Relaxed structures: Sn3SiGe4

In Sn3SiGe4, a fraction x of the Ge atoms was replaced by C. Every composition used one cell of 8 atoms with 4 of these sites, and the atoms and the lattice relaxed.

Sn3SiGe4 (P3m1), relaxed in PBEsol (VASP):
{"group": "P3m1", "cell": {"a": 4.196, "c": 13.95}, "sites": [["Ge", "1a", 0, 0, 0.1066], ["Ge", "1a", 0, 0, 0.3826], ["Ge", "1a", 0, 0, 0.9303], ["Ge", "1b", "1/3", "2/3", 0.3297], ["Si", "1b", "1/3", "2/3", 0.1553], ["Sn", "1a", 0, 0, 0.5712], ["Sn", "1c", "2/3", "1/3", 0.6614], ["Sn", "1c", "2/3", "1/3", 0.8629]]}

Sn3SiGeC3 (P3m1), relaxed in PBEsol (VASP):
{"group": "P3m1", "cell": {"a": 3.24, "c": 14.703}, "sites": [["C", "1a", 0, 0, 0.0913], ["C", "1a", 0, 0, 0.347], ["C", "1a", 0, 0, 0.9896], ["Ge", "1b", "1/3", "2/3", 0.3035], ["Si", "1b", "1/3", "2/3", 0.1382], ["Sn", "1a", 0, 0, 0.4998], ["Sn", "1c", "2/3", "1/3", 0.7162], ["Sn", "1c", "2/3", "1/3", 0.9143]]}
